Relaxed structures from a DFT study of interstitial Mo in ZrO2 (P21/c)

They can include metastable forms and reference structures, such as a clean host or a free molecule. Learned potentials proposed many of the starting structures, and made any amorphous part.

A periodic cell (MoO96Zr48, charge +6), relaxed in r2SCAN:
145
Lattice="-4.2916 10.4506 -5.2504 -4.2916 -10.4506 -5.2504 -6.8758 0 10.5295" pbc="T T T"
Zr -7.715 0.244 -9.003
O -8.749 -1.354 -7.779
O -6.921 -4.342 -7.065
O -6.972 0.905 -7.094
Zr -10.323 -0.214 -6.777
Zr -8.117 -2.842 -6.36
Zr -8.156 2.408 -6.32
O -6.452 3.613 -6.063
O -6.253 -1.755 -6.029
O -4.532 -9.172 -5.364
O -4.547 1.214 -5.378
O -4.567 6.496 -5.383
O -4.444 -4.001 -5.331
O -9.694 1.246 -5.343
O -9.141 -1.276 -5.125
O -7.343 1.712 -4.455
O -7.377 -3.524 -4.446
O -7.342 6.866 -4.434
Zr -5.699 -7.654 -4.156
Zr -5.679 2.878 -4.164
Zr -5.752 -2.458 -4.14
Zr -10.757 -2.392 -4.127
Zr -5.561 8.005 -4.109
Zr -3.514 -5.21 -3.755
Zr -3.462 0.44 -3.758
Zr -8.602 -5.041 -3.711
Zr -8.55 0.21 -3.719
Zr -3.373 5.425 -3.733
Zr -8.6 5.318 -3.615
O -6.825 -6.096 -3.439
O -6.719 -0.863 -3.378
O -11.909 -0.839 -3.438
O -6.84 4.311 -3.391
Mo -2.748 -2.328 -2.934
O -4.994 -9.1 -2.739
O -10.132 -3.883 -2.719
O -4.92 -3.846 -2.685
O -10.097 1.341 -2.715
O -4.989 1.347 -2.724
O -4.961 6.572 -2.733
O -4.501 -6.551 -2.514
O -9.603 -1.347 -2.484
O -9.651 3.866 -2.477
O -4.484 3.875 -2.523
O -4.322 -1.43 -2.361
O -2.611 -3.993 -1.971
O -2.603 0.869 -1.87
O -7.812 -4.353 -1.791
O -7.821 0.847 -1.758
O -12.936 0.875 -1.775
O -7.768 6.057 -1.791
Zr -6.167 -5.508 -1.514
Zr -11.194 -0.218 -1.491
Zr -6.041 4.97 -1.489
Zr -6.172 -0.182 -1.445
O -2.114 -1.807 -1.167
Zr -9.005 -2.83 -1.071
Zr -3.837 2.397 -1.085
Zr -8.866 7.628 -1.15
Zr -8.997 2.404 -1.044
O -7.148 8.671 -0.85
O -7.249 -7.014 -0.812
O -7.223 -1.789 -0.758
O -12.395 -1.746 -0.807
O -7.244 3.459 -0.791
O -2.116 3.474 -0.825
Zr -4.158 -2.921 -0.672
O -10.579 -3.957 -0.083
O -5.399 1.232 -0.081
O -10.579 1.288 -0.075
O -10.478 6.496 -0.119
O -5.381 6.477 -0.107
O -5.569 -4.082 0.034
O -10.057 -6.49 0.127
O -4.931 -6.536 0.131
O -4.912 3.922 0.122
O -10.08 3.965 0.138
O -10.086 -1.262 0.165
O -4.973 -1.314 0.211
O -8.23 -8.674 0.833
O -13.417 -3.452 0.843
O -3.078 1.699 0.799
O -8.24 7.024 0.847
O -8.31 -3.46 0.896
O -8.239 1.733 0.857
O -13.404 1.785 0.858
Zr -6.503 -7.645 1.133
Zr -11.661 -2.405 1.127
Zr -11.661 2.848 1.115
Zr -6.497 2.805 1.124
Zr -6.637 -2.402 1.252
Zr -9.338 5.42 1.542
Zr -9.431 -5.029 1.558
Zr -9.449 0.242 1.561
Zr -4.253 0.201 1.58
O -2.515 -0.937 1.725
O -7.666 -6.077 1.835
O -12.848 -0.835 1.796
O -7.646 4.359 1.819
O -7.734 -0.856 1.88
O -12.867 4.438 1.85
O -5.834 1.335 2.546
O -11.007 1.381 2.538
O -10.957 6.597 2.513
O -10.982 -3.87 2.55
O -5.815 -3.888 2.57
O -10.5 -6.569 2.759
O -5.376 -1.343 2.766
O -10.528 3.909 2.758
O -5.341 3.872 2.751
O -10.538 -1.317 2.862
O -3.492 0.841 3.449
O -8.66 -4.334 3.532
O -8.681 0.874 3.486
O -8.668 6.069 3.477
Zr -12.091 -5.45 3.738
Zr -6.932 -5.44 3.745
Zr -12.17 -0.144 3.659
Zr -12.015 5.014 3.748
Zr -6.926 -0.173 3.754
Zr -6.912 5.014 3.757
Zr -9.838 -2.814 4.135
Zr -9.818 2.421 4.144
Zr -9.804 -8.038 4.166
Zr -4.705 2.381 4.157
Zr -9.807 7.621 4.158
O -8.096 3.48 4.447
O -8.119 -6.94 4.472
O -8.04 -1.759 4.523
O -6.263 1.277 5.175
O -5.621 -1.217 5.33
O -10.975 -6.552 5.37
O -10.946 3.945 5.366
O -11.027 9.19 5.351
O -10.66 -1.507 5.836
O -9.07 1.755 6.075
O -9.006 -3.416 6.215
Zr -6.952 -2.43 6.229
Zr -7.313 2.849 6.36
Zr -5.04 0.251 6.803
O -8.503 -0.981 7.063
O -8.524 4.361 7.069
O -6.699 1.335 7.795
O -6.18 -1.311 7.964
Zr -7.68 -0.095 9.017

A periodic cell (MoO96Zr48, charge +6), relaxed in r2SCAN:
145
Lattice="-4.2916 10.4506 -5.2504 -4.2916 -10.4506 -5.2504 -6.8758 0 10.5295" pbc="T T T"
Zr -7.667 0.187 -8.984
O -9.212 1.343 -7.984
O -8.721 -1.352 -7.763
O -7.014 -4.417 -7.026
O -6.986 0.816 -6.989
Zr -10.302 -0.193 -6.766
Zr -8.136 -2.834 -6.348
Zr -8.14 2.426 -6.319
O -6.328 -1.834 -6.055
O -6.366 3.449 -6.086
O -4.531 1.257 -5.353
O -4.535 6.463 -5.355
O -4.525 -9.211 -5.343
O -9.715 1.311 -5.338
O -4.751 -4.082 -5.23
O -9.203 -1.237 -5.14
O -7.476 -3.422 -4.353
O -7.371 1.778 -4.41
Zr -5.597 2.8 -4.176
Zr -5.616 -7.63 -4.136
Zr -10.767 -2.376 -4.139
Zr -5.602 8.06 -4.146
Zr -5.769 -2.403 -4.037
Zr -8.408 5.382 -3.781
Zr -3.41 -5.121 -3.662
Zr -8.575 -5.018 -3.705
Zr -3.37 0.192 -3.703
Zr -8.587 0.271 -3.725
Zr -3.434 5.42 -3.728
O -6.753 4.408 -3.504
O -6.81 -6.06 -3.434
O -11.945 -0.841 -3.425
O -6.836 -0.805 -3.443
O -10.131 -3.858 -2.707
O -4.946 -3.881 -2.688
O -10.129 1.411 -2.704
O -4.949 1.351 -2.74
O -5.017 6.577 -2.732
O -4.5 -1.344 -2.556
O -4.498 -6.575 -2.504
O -9.624 -1.321 -2.505
O -4.527 3.883 -2.51
O -9.679 3.991 -2.514
O -7.984 6.106 -1.875
O -2.608 -4.418 -1.803
O -2.637 0.836 -1.809
O -12.951 0.866 -1.762
O -7.8 0.902 -1.802
O -7.793 -4.301 -1.735
Zr -6.035 -0.101 -1.585
Zr -6.076 -5.417 -1.542
Zr -11.223 -0.211 -1.498
Zr -6.071 5.038 -1.51
Zr -3.676 -2.822 -1.208
Zr -9.011 -2.784 -1.145
Zr -8.968 2.419 -1.101
Zr -3.829 2.406 -1.108
Zr -8.946 7.706 -1.042
O -1.971 -1.802 -0.89
O -7.254 -6.903 -0.769
O -12.37 -1.781 -0.795
O -7.177 -1.702 -0.775
O -2.081 3.403 -0.825
O -7.263 3.525 -0.826
O -7.234 8.734 -0.812
O -10.503 -3.977 -0.078
O -5.363 -3.946 -0.086
O -10.544 1.287 -0.083
O -5.396 1.307 -0.102
O -10.575 6.473 -0.08
O -5.45 6.503 -0.112
O -4.694 -1.141 -0.016
O -10.114 -6.522 0.111
O -4.915 -6.481 0.108
O -10.039 -1.248 0.113
O -10.071 3.937 0.119
O -4.922 3.986 0.099
O -13.381 -3.505 0.85
O -3.115 -3.393 0.808
Zr -6.055 -2.291 0.808
O -8.185 1.689 0.811
O -3.073 1.823 0.832
O -8.243 7.008 0.831
O -8.232 -8.644 0.872
O -8.324 -3.363 0.949
O -13.352 1.701 0.862
Zr -6.514 -7.571 1.128
Zr -11.664 -2.479 1.08
Zr -11.646 2.805 1.138
Zr -6.463 2.851 1.084
Zr -9.573 -5.185 1.525
Zr -9.42 0.269 1.474
Zr -4.142 0.289 1.545
Zr -9.391 5.437 1.533
O -7.557 -1.016 1.83
O -2.434 -0.81 1.784
O -12.814 4.325 1.836
O -7.664 4.36 1.797
O -7.729 -5.982 1.864
O -12.633 -0.878 1.908
O -5.808 1.373 2.542
O -10.989 6.548 2.539
O -11.113 -3.976 2.604
Mo -8.156 -2.617 2.644
O -9.954 -1.772 2.634
O -10.935 1.235 2.55
O -10.514 -6.598 2.744
O -6.375 -3.448 2.652
O -5.209 -1.249 2.68
O -10.485 3.814 2.74
O -5.34 3.897 2.743
O -10.482 9.084 2.742
O -8.593 0.76 3.423
O -8.769 -4.211 3.459
O -3.456 0.918 3.467
O -8.669 6.067 3.46
Zr -12.179 -5.513 3.742
Zr -6.948 4.992 3.715
Zr -6.903 -5.499 3.815
Zr -12.204 -0.157 3.815
Zr -6.751 -0.039 3.76
Zr -12.026 4.955 3.759
Zr -9.861 -8.076 4.202
Zr -9.808 2.346 4.159
Zr -4.629 2.444 4.168
Zr -9.845 7.603 4.175
O -8.006 -1.858 4.336
O -8.091 3.42 4.415
O -8.137 -6.917 4.474
Zr -10.268 -2.928 4.472
O -6.208 1.297 5.176
O -10.926 -6.531 5.388
O -10.961 -1.277 5.373
O -5.823 -1.248 5.362
O -10.899 3.916 5.374
O -10.874 9.174 5.398
O -9.147 -3.52 6.059
O -9.069 1.679 6.055
Zr -7.313 -2.442 6.431
Zr -7.402 2.783 6.369
Zr -5.083 0.233 6.821
O -8.529 -0.922 7.022
O -8.574 4.31 7.07
O -6.691 1.329 7.794
Zr -7.748 -0.207 8.991

A periodic cell (MoO48Zr24, charge +1, atomic moments summing to 0.9 μB), relaxed in r2SCAN:
73
Lattice="6.0144 -5.2253 -5.2696 6.0144 5.2253 -5.2696 3.4302 0 10.5104" pbc="T T T"
O 8.422 0.864 -7.087
Zr 10.238 -0.195 -6.802
Zr 7.311 2.44 -6.356
Zr 7.349 -2.813 -6.349
O 9.094 -1.733 -6.095
O 10.893 1.276 -5.401
O 11.439 -1.258 -5.198
O 6.233 3.951 -5.181
O 6.278 -1.252 -5.137
O 8.09 -3.443 -4.424
O 8.078 1.756 -4.446
Zr 9.861 -2.418 -4.181
Zr 9.822 2.838 -4.189
Zr 12.049 0.246 -3.797
Zr 6.935 0.218 -3.735
O 8.746 -0.842 -3.452
O 10.5 1.325 -2.771
O 5.306 -3.865 -2.743
O 5.367 1.356 -2.726
O 11.209 -1.425 -2.571
O 5.85 -1.335 -2.526
O 5.791 3.893 -2.54
O 12.848 0.852 -1.865
O 7.616 -4.379 -1.803
O 2.519 0.871 -1.764
O 7.685 0.851 -1.808
Zr 9.387 -0.202 -1.554
Zr 14.593 -0.192 -1.591
Zr 4.251 -0.212 -1.525
Zr 6.479 -2.81 -1.121
Zr 6.483 2.409 -1.136
O 8.259 3.452 -0.918
O 3.066 -1.758 -0.846
O 8.24 -1.762 -0.842
O 10.128 1.268 -0.16
O 4.923 1.299 -0.088
O 5.376 -1.241 0.086
O 10.475 -1.246 0.133
O 7.34 1.699 0.725
O 7.167 -3.408 0.835
O 12.36 1.79 0.816
Zr 9.165 2.86 0.887
Zr 8.896 -2.368 1.149
Zr 0.89 0.238 1.527
Zr 11.22 0.222 1.525
Zr 6.009 0.217 1.565
O 7.872 4.446 1.67
O 2.622 -0.848 1.766
O 7.752 -0.828 1.838
O 12.922 -0.824 1.776
O 9.384 1.452 2.545
O 9.633 -3.835 2.556
O 4.365 1.33 2.569
Mo 7.294 2.622 2.62
O 4.954 -1.367 2.686
O 10.102 -1.301 2.741
O 10.22 3.919 2.673
O 6.714 0.799 3.574
Zr 3.378 -0.195 3.69
Zr 8.554 -0.222 3.768
Zr 5.691 -2.832 4.092
O 7.42 -1.794 4.407
Zr 5.424 2.387 4.354
O 7.248 3.547 4.513
O 9.209 -3.961 5.154
O 3.921 1.229 5.245
O 9.162 1.282 5.172
O 4.652 -1.204 5.268
O 6.329 1.799 6.163
Zr 8.108 -2.39 6.363
Zr 8.109 2.837 6.379
Zr 5.194 0.221 6.822
O 6.971 -0.821 7.045

A periodic cell (MoO96Zr48, charge +3, atomic moments summing to 0.9 μB), relaxed in r2SCAN:
145
Lattice="-4.2916 10.4506 -5.2504 -4.2916 -10.4506 -5.2504 -6.8758 0 10.5295" pbc="T T T"
Zr -7.66 0.193 -8.972
O -9.216 1.338 -7.982
O -8.744 -1.351 -7.761
O -6.977 -4.397 -7.029
O -6.933 0.824 -7.006
Zr -10.329 -0.212 -6.77
Zr -8.125 -2.835 -6.347
Zr -8.118 2.403 -6.332
O -6.348 -1.802 -6.079
O -6.362 3.453 -6.081
O -9.697 1.284 -5.352
O -4.532 1.26 -5.357
O -4.524 -9.201 -5.35
O -4.66 -4.04 -5.275
O -4.526 6.48 -5.348
O -9.209 -1.256 -5.142
O -7.427 -3.444 -4.382
O -7.372 1.771 -4.411
Zr -10.78 -2.39 -4.151
Zr -5.616 2.82 -4.159
Zr -5.615 -7.629 -4.141
Zr -5.703 -2.399 -4.089
Zr -5.61 8.058 -4.144
Zr -3.405 -5.065 -3.681
Zr -8.557 -5.017 -3.711
Zr -8.565 0.241 -3.727
Zr -3.383 0.207 -3.712
Zr -8.494 5.419 -3.737
Zr -3.407 5.436 -3.721
O -6.814 -0.823 -3.46
O -6.801 4.4 -3.486
O -6.8 -6.075 -3.44
O -11.955 -0.861 -3.431
O -10.124 -3.869 -2.718
O -4.961 -3.879 -2.701
O -4.959 1.347 -2.737
O -10.123 1.372 -2.718
O -4.992 6.575 -2.729
O -4.485 -6.574 -2.503
O -9.626 -1.34 -2.517
O -4.483 -1.348 -2.539
O -9.654 3.928 -2.509
O -4.52 3.886 -2.509
O -7.798 -4.352 -1.76
O -2.629 -4.403 -1.78
O -2.643 0.849 -1.8
O -12.95 0.852 -1.771
O -7.798 0.876 -1.795
O -7.916 6.089 -1.827
Zr -6.04 -0.161 -1.559
Zr -6.061 -5.434 -1.528
Zr -11.211 -0.22 -1.51
Zr -6.076 5.031 -1.518
Zr -3.741 -2.827 -1.151
Zr -8.988 -2.806 -1.137
Zr -8.969 2.403 -1.094
Zr -3.829 2.402 -1.1
Zr -8.992 7.665 -1.064
O -2.017 -1.782 -0.859
O -7.237 -6.949 -0.797
O -12.368 -1.767 -0.793
O -7.193 -1.749 -0.845
O -2.082 3.44 -0.823
O -7.248 3.503 -0.827
O -7.247 8.713 -0.823
O -10.513 -3.976 -0.078
O -5.352 -3.951 -0.1
O -10.551 1.274 -0.093
O -5.404 1.294 -0.099
O -10.578 6.489 -0.057
O -5.43 6.495 -0.11
O -4.784 -1.187 0.035
O -10.089 -6.517 0.122
O -4.912 -6.487 0.116
O -10.033 -1.264 0.097
O -10.061 3.951 0.132
O -4.919 3.974 0.109
O -8.222 -8.688 0.846
O -3.095 -3.425 0.838
O -8.21 1.747 0.823
O -3.07 1.784 0.833
O -8.243 6.991 0.832
O -13.365 -3.489 0.863
O -8.223 -3.457 0.876
Zr -6.236 -2.347 0.915
O -13.364 1.722 0.866
Zr -6.496 -7.603 1.119
Zr -11.62 -2.441 1.103
Zr -11.643 2.822 1.133
Zr -6.481 2.85 1.097
Zr -9.504 -5.145 1.543
Zr -9.422 0.26 1.499
Zr -4.197 0.253 1.532
Zr -9.401 5.444 1.549
O -7.708 -6.07 1.837
O -7.629 -0.86 1.762
O -2.468 -0.83 1.79
O -12.814 4.348 1.834
O -7.661 4.372 1.809
O -12.697 -0.864 1.864
O -10.958 1.298 2.547
O -5.814 1.366 2.536
O -11.035 -3.933 2.585
O -6.151 -3.716 2.605
Mo -8.159 -2.614 2.645
O -10.985 6.564 2.557
O -10.175 -1.507 2.687
O -5.285 -1.293 2.704
O -5.339 3.89 2.749
O -10.506 -6.592 2.754
O -10.489 3.854 2.757
O -10.487 9.093 2.758
O -8.691 -4.367 3.527
O -8.613 0.843 3.452
O -3.478 0.891 3.457
O -8.656 6.085 3.469
Zr -6.816 -0.082 3.747
Zr -6.933 5 3.73
Zr -12.123 -5.48 3.757
Zr -6.898 -5.486 3.79
Zr -12.115 -0.197 3.775
Zr -12.047 4.983 3.766
Zr -9.839 -8.075 4.192
Zr -9.824 2.377 4.171
Zr -4.644 2.421 4.164
Zr -9.831 7.614 4.19
Zr -10.084 -2.879 4.373
O -8.098 -1.769 4.413
O -8.097 3.461 4.443
O -8.109 -6.974 4.465
O -6.232 1.29 5.167
O -10.916 -6.52 5.388
O -10.967 -1.276 5.39
O -5.808 -1.251 5.367
O -10.914 3.939 5.39
O -10.89 9.179 5.4
O -9.126 -3.478 6.134
O -9.085 1.723 6.086
Zr -7.332 -2.42 6.427
Zr -7.385 2.804 6.376
Zr -5.095 0.224 6.81
O -8.522 -0.874 7.049
O -8.551 4.333 7.083
O -6.689 1.335 7.791
Zr -7.763 -0.209 9

A periodic cell (MoO48Zr24, charge +6), relaxed in HSE06:
73
Lattice="6.0144 -5.2253 -5.2696 6.0144 5.2253 -5.2696 3.4302 0 10.5104" pbc="T T T"
O 8.534 0.989 -7.053
Zr 10.167 -0.189 -6.735
Zr 7.298 2.441 -6.365
O 9.024 -1.695 -5.96
O 10.976 1.294 -5.339
O 6.277 -1.234 -5.193
O 11.431 -1.26 -5.128
O 6.248 4.007 -5.098
O 8.193 1.828 -4.488
O 8.109 -3.618 -4.421
Zr 9.955 -2.204 -4.102
Zr 9.998 2.636 -4.111
Zr 7.081 0.265 -3.836
Zr 12.208 0.199 -3.701
Zr 6.58 -5.041 -3.568
O 8.723 -0.842 -3.421
O 5.458 1.331 -2.819
O 5.239 -3.856 -2.671
O 10.582 1.248 -2.713
O 6 -1.438 -2.649
O 11.007 -1.453 -2.465
O 5.767 3.88 -2.461
O 7.658 -4.38 -1.864
Zr 4.606 -0.27 -1.941
O 7.694 0.867 -1.854
O 12.916 0.899 -1.838
Zr 9.424 -0.216 -1.47
Zr 14.603 -0.191 -1.525
O 2.582 0.827 -1.436
Zr 6.592 -2.878 -1.071
Zr 6.614 2.429 -1.123
O 8.253 3.5 -0.878
O 8.233 -1.721 -0.77
O 3.055 -1.35 -0.627
O 4.759 1.213 -0.249
O 10.071 1.28 -0.105
O 5.325 -1.195 0.11
O 10.569 -1.256 0.15
Mo 3.21 0.277 0.32
O 7.31 -3.516 0.797
O 7.183 1.746 0.754
O 12.411 1.722 0.77
Zr 9.021 -2.39 1.104
Zr 8.988 2.802 1.101
Zr 6.197 0.159 1.549
Zr 11.217 0.255 1.539
O 2.594 -0.806 1.707
O 7.821 -0.902 1.861
O 12.933 -0.856 1.881
O 7.849 4.312 1.86
O 4.245 1.07 2.078
O 9.774 -3.873 2.518
O 9.617 1.377 2.523
O 4.893 -1.409 2.748
O 10.103 -1.299 2.745
O 10.171 3.91 2.755
O 6.696 0.888 3.425
Zr 8.529 -0.172 3.748
Zr 3.435 -0.202 3.764
Zr 10.722 -2.688 4.113
Zr 5.651 -2.856 4.168
Zr 5.73 2.473 4.296
O 7.342 -1.691 4.457
O 7.401 3.516 4.527
O 4.105 1.275 5.082
O 9.26 1.319 5.12
O 9.235 -3.906 5.178
O 4.512 -1.259 5.391
Zr 8.104 -2.441 6.25
O 6.401 1.716 6.197
Zr 8.091 2.85 6.39
Zr 5.155 0.159 6.749
O 6.916 -0.921 7.099

A periodic cell (MoO48Zr24, charge +5, net moment 1 μB), relaxed in HSE06:
73
Lattice="6.0144 -5.2253 -5.2696 6.0144 5.2253 -5.2696 3.4302 0 10.5104" pbc="T T T"
O 8.533 0.984 -7.075
Zr 10.175 -0.18 -6.753
Zr 7.31 -2.734 -6.392
Zr 7.308 2.433 -6.356
O 9.016 -1.673 -5.98
O 10.96 1.333 -5.364
O 6.27 -1.258 -5.19
O 11.41 -1.224 -5.133
O 6.23 3.989 -5.104
O 8.123 -3.616 -4.476
O 8.169 1.752 -4.486
Zr 9.923 -2.219 -4.127
Zr 9.931 2.642 -4.113
Zr 7.028 0.231 -3.816
Zr 12.184 0.208 -3.715
Zr 6.629 -5.043 -3.607
O 8.68 -0.873 -3.407
O 5.438 1.335 -2.824
O 5.258 -3.875 -2.704
O 10.557 1.237 -2.727
O 5.94 -1.431 -2.617
O 10.984 -1.465 -2.476
O 5.772 3.885 -2.475
O 7.655 -4.369 -1.868
Zr 4.508 -0.235 -1.917
O 7.683 0.876 -1.845
O 12.894 0.887 -1.84
Zr 9.404 -0.219 -1.483
Zr 14.588 -0.202 -1.532
O 2.615 0.814 -1.499
Zr 6.575 -2.881 -1.103
Zr 6.573 2.418 -1.121
O 8.23 3.505 -0.859
O 8.197 -1.707 -0.762
O 2.999 -1.45 -0.643
O 4.794 1.326 -0.234
O 10.063 1.278 -0.112
O 10.546 -1.258 0.141
O 5.202 -1.084 0.13
Mo 3.286 0.233 0.324
O 7.279 -3.497 0.795
O 12.403 1.722 0.77
O 7.199 1.755 0.768
Zr 9.002 -2.389 1.104
Zr 8.985 2.809 1.1
Zr 11.206 0.251 1.536
Zr 6.189 0.198 1.558
O 2.593 -0.874 1.719
O 7.802 -0.897 1.853
O 12.925 -0.861 1.869
O 7.833 4.323 1.851
O 4.237 1.06 2.088
O 9.753 -3.877 2.517
O 9.611 1.367 2.516
O 10.098 -1.313 2.745
O 10.154 3.903 2.75
O 4.89 -1.427 2.754
O 6.692 0.887 3.438
Zr 8.532 -0.189 3.746
Zr 3.42 -0.226 3.752
Zr 5.644 -2.86 4.161
Zr 5.705 2.469 4.291
O 7.348 -1.716 4.437
O 7.381 3.511 4.515
O 4.083 1.271 5.078
O 9.238 1.301 5.117
O 9.226 -3.922 5.169
O 4.511 -1.261 5.387
O 6.375 1.731 6.191
Zr 8.1 -2.439 6.259
Zr 8.085 2.846 6.383
Zr 5.15 0.161 6.751
O 6.914 -0.905 7.039

A periodic cell (MoO48Zr24, charge +4), relaxed in HSE06:
73
Lattice="6.0144 -5.2253 -5.2696 6.0144 5.2253 -5.2696 3.4302 0 10.5104" pbc="T T T"
O 8.581 0.911 -7.075
Zr 10.271 -0.233 -6.797
Zr 7.353 -2.79 -6.327
Zr 7.407 2.463 -6.347
O 9.079 -1.758 -6.077
O 10.979 1.243 -5.371
O 11.38 -1.315 -5.176
O 6.236 -1.246 -5.161
O 6.301 3.97 -5.129
O 8.14 1.755 -4.452
O 8.097 -3.515 -4.443
Zr 9.812 -2.466 -4.181
Zr 9.868 2.788 -4.2
Zr 4.753 -2.447 -4.127
Zr 11.939 0.036 -3.739
Zr 6.947 0.231 -3.732
O 8.638 -0.914 -3.453
O 5.345 1.345 -2.751
O 5.403 -3.876 -2.729
O 10.426 1.268 -2.708
O 10.968 -1.417 -2.57
O 5.803 -1.352 -2.529
O 5.859 3.877 -2.508
O 2.401 0.865 -1.871
O 7.638 0.82 -1.806
O 12.771 0.879 -1.764
O 7.672 -4.372 -1.723
Zr 9.355 -0.254 -1.583
Zr 4.251 -0.18 -1.549
Zr 14.591 -0.225 -1.495
Zr 6.452 -2.785 -1.134
Zr 6.501 2.385 -1.118
Zr 11.326 2.305 -0.945
O 8.269 -1.818 -0.79
O 3.107 -1.712 -0.816
O 8.252 3.441 -0.819
O 4.903 1.251 -0.13
O 10.72 -1.2 0.007
O 9.932 1.199 -0.026
O 5.422 -1.261 0.059
O 12.382 1.816 0.774
Zr 9.326 -2.306 0.925
O 7.194 1.775 0.852
O 7.106 -3.394 0.97
Zr 8.883 2.871 1.14
Zr 6.058 0.22 1.478
Zr 0.94 0.176 1.561
Zr 11.294 0.253 1.565
O 7.88 -0.884 1.748
O 13.012 -0.822 1.786
O 7.744 4.424 1.81
O 2.783 -0.867 1.878
O 4.544 1.255 2.53
O 9.252 -3.645 2.612
Mo 7.322 -2.617 2.625
O 5.358 -1.573 2.646
O 9.681 1.415 2.553
O 10.226 -1.271 2.689
O 10.091 3.971 2.72
O 6.89 0.8 3.44
Zr 8.709 -0.039 3.72
Zr 3.329 -0.173 3.753
Zr 5.752 2.351 4.111
O 7.514 -1.827 4.281
O 7.441 3.446 4.398
O 9.213 -3.968 5.192
O 4.115 1.276 5.171
O 9.269 1.311 5.158
O 4.505 -1.28 5.351
O 6.383 1.782 6.069
Zr 8.134 2.837 6.37
Zr 5.299 0.165 6.763
O 6.968 -0.855 6.973

A periodic cell (MoO48Zr24, charge +3, net moment 1 μB), relaxed in HSE06:
73
Lattice="6.0144 -5.2253 -5.2696 6.0144 5.2253 -5.2696 3.4302 0 10.5104" pbc="T T T"
O 8.547 0.972 -7.102
Zr 10.217 -0.173 -6.775
Zr 7.343 -2.776 -6.366
Zr 7.335 2.423 -6.353
O 9.03 -1.655 -6.014
O 10.957 1.344 -5.381
O 6.264 -1.262 -5.185
O 11.41 -1.193 -5.141
O 6.221 3.97 -5.114
O 8.158 1.693 -4.502
O 8.093 -3.495 -4.413
Zr 9.88 -2.244 -4.16
Zr 9.881 2.691 -4.129
Zr 6.986 0.216 -3.796
Zr 6.745 -5.03 -3.655
Zr 12.157 0.221 -3.729
O 8.678 -0.851 -3.411
O 5.436 1.346 -2.826
O 5.294 -3.885 -2.731
O 10.55 1.254 -2.738
O 5.932 -1.426 -2.597
O 10.971 -1.468 -2.489
O 5.779 3.894 -2.485
O 7.659 -4.368 -1.833
Zr 4.451 -0.215 -1.817
O 7.689 0.891 -1.836
O 12.881 0.88 -1.837
Zr 9.4 -0.214 -1.501
Zr 14.585 -0.208 -1.534
O 2.617 0.822 -1.536
Zr 6.556 -2.867 -1.119
Zr 6.536 2.417 -1.123
O 8.2 -1.708 -0.769
O 8.222 3.508 -0.807
O 2.99 -1.551 -0.685
O 4.861 1.396 -0.238
O 10.073 1.28 -0.119
O 10.543 -1.257 0.135
O 5.21 -1.089 0.128
Mo 3.331 0.191 0.385
O 7.27 -3.484 0.805
O 12.411 1.725 0.771
O 7.227 1.753 0.783
Zr 8.999 -2.389 1.105
Zr 8.985 2.819 1.103
Zr 6.165 0.223 1.537
Zr 11.213 0.248 1.533
O 2.522 -0.984 1.828
O 7.795 -0.888 1.839
O 7.818 4.332 1.849
O 12.922 -0.868 1.85
O 4.237 1.074 2.132
O 9.742 -3.882 2.512
O 9.62 1.355 2.507
O 10.099 -1.327 2.748
O 10.141 3.897 2.746
O 4.908 -1.418 2.758
O 6.702 0.889 3.433
Zr 8.538 -0.201 3.737
Zr 3.404 -0.247 3.756
Zr 5.649 -2.856 4.157
Zr 5.691 2.458 4.274
O 7.358 -1.726 4.428
O 7.366 3.51 4.503
O 9.222 -3.937 5.144
O 4.081 1.271 5.086
O 9.221 1.29 5.109
O 4.526 -1.259 5.393
O 6.373 1.741 6.173
Zr 8.117 -2.427 6.286
Zr 8.101 2.85 6.383
Zr 5.179 0.166 6.771
O 6.929 -0.894 7.022

A periodic cell (MoO48Zr24, charge +2, net moment 2 μB), relaxed in HSE06:
73
Lattice="6.0144 -5.2253 -5.2696 6.0144 5.2253 -5.2696 3.4302 0 10.5104" pbc="T T T"
O 8.49 0.832 -7.078
Zr 10.197 -0.237 -6.761
Zr 7.285 -2.733 -6.383
Zr 7.346 2.383 -6.419
O 9.045 -1.765 -6.064
O 10.943 1.225 -5.346
O 11.388 -1.319 -5.156
O 6.258 -1.227 -5.206
O 6.525 4.08 -5.202
O 8.156 1.764 -4.487
O 8.033 -3.439 -4.373
Zr 9.916 2.732 -4.169
Zr 9.855 -2.386 -4.133
Zr 7.005 0.234 -3.792
Zr 12.104 0.185 -3.736
Zr 6.726 -4.994 -3.52
O 8.711 -0.833 -3.474
O 5.417 1.35 -2.781
O 5.247 -3.831 -2.667
O 10.532 1.328 -2.745
O 5.938 -1.394 -2.615
O 11.004 -1.355 -2.52
O 5.77 3.873 -2.5
O 2.558 0.894 -1.851
O 7.644 -4.393 -1.754
Zr 4.459 -0.233 -1.76
O 7.665 0.841 -1.822
O 12.841 0.842 -1.827
Zr 14.595 -0.181 -1.575
Zr 9.414 -0.22 -1.527
Zr 6.502 -2.823 -1.061
Zr 6.527 2.404 -1.104
O 3.153 -1.788 -0.908
O 8.215 3.454 -0.86
O 8.256 -1.773 -0.835
O 4.652 1.139 -0.075
O 10.063 1.268 -0.136
Mo 2.589 0 -0.008
O 5.444 -1.306 0.07
O 10.568 -1.27 0.095
O 7.247 -3.476 0.838
O 7.143 1.75 0.778
O 12.376 1.769 0.792
Zr 8.972 -2.385 1.083
Zr 8.965 2.812 1.072
Zr 6.036 0.179 1.534
Zr 11.218 0.218 1.485
O 2.615 -0.894 1.835
O 7.791 -0.844 1.784
O 12.965 -0.844 1.781
O 7.819 4.348 1.793
O 9.663 -3.873 2.509
O 4.47 1.341 2.543
O 9.627 1.354 2.477
O 4.954 -1.354 2.719
O 10.099 -1.329 2.704
O 10.147 3.883 2.688
O 6.798 0.876 3.433
Zr 3.416 -0.21 3.744
Zr 8.528 -0.187 3.694
Zr 5.645 -2.843 4.145
Zr 5.653 2.413 4.157
O 7.37 -1.751 4.39
O 7.471 3.474 4.448
O 9.243 1.315 5.114
O 9.174 -3.923 5.157
O 4.094 1.265 5.151
O 4.508 -1.267 5.347
O 6.405 1.768 6.085
Zr 8.115 -2.405 6.289
Zr 8.095 2.823 6.33
Zr 5.188 0.21 6.753
O 6.974 -0.836 6.984
